Crystal record: Sr2In2PAs (P-6m2)

This crystal was built from Sr2Au2PAs (P-6m2) by replacing Au by In.

Method
We optimised the atoms and lattice with plane-wave r2SCAN, keeping the symmetry. For comparison we relaxed it with the hybrid HSE06, PBEsol and the hybrid HSE12+SOC.

Computing times, on virtual CPUs of a shared AMD EPYC server
Method | k-points | One run
r2SCAN | 10×10×5 | 82 s on 1 CPU
PBEsol | 10×10×5 | 63 s on 1 CPU
HSE06 | 10×10×5 | 55 s on 8 CPUs
HSE12+SOC | 10×10×5 | 4.2 min on 16 CPUs
One run is the wall time to compute the 6-atom cell from scratch, at fixed geometry with those k-points, plus any analysis of its bands, orbitals and charges, which differs between methods.

A machine-learned potential finds that this structure, once disturbed, distorts and gains at least 170 meV per atom. r2SCAN: This metal's phonons change too much with the k-mesh or smearing to give. The formation energy's elemental references include orthorhombic P. HSE06 tends to make a metal's bands too wide and its moments too large, so a GGA is often nearer to measurement. HSE12+SOC tends to make a metal's bands too wide and its moments too large, so a GGA is often nearer to measurement. HSE12 is a refit of the screened hybrid HSE06, with more exact exchange. The density of states is a broadened average over interpolated bands, and can be 20% or more from the value at the Fermi level itself.

Properties
Property | r2SCAN | HSE06 | PBEsol | HSE12+SOC
Formation energy (eV/atom) | −0.571 | −0.465 | −0.480 | n/a
Volume per atom (Å³) | 28.59 | 28.77 | 27.47 | 28.64
Density of states at E_F (states/eV per atom) | 0.58 | 0.54 | 0.62 | 0.49

It has no band gap in r2SCAN. It has none in HSE06 or HSE12+SOC either. r2SCAN+SOC in a DFT program has no result, as its electronic state failed the program's own checks.

Stability
At 0 K, r2SCAN finds it unstable, with imaginary vibration at the zone centre (down to 88i cm⁻¹).

Structure
The crystal is hexagonal (P-6m2). Its primitive cell in fractional coordinates:
a, b, c = 4.712, 4.712, 8.923 Å; α, β, γ = 90°, 90°, 120°
P 0.6667 0.3333 0
As 0.3333 0.6667 0.5
Sr 0 0 0.246
Sr 0 0 0.754
In 0.3333 0.6667 0
In 0.6667 0.3333 0.5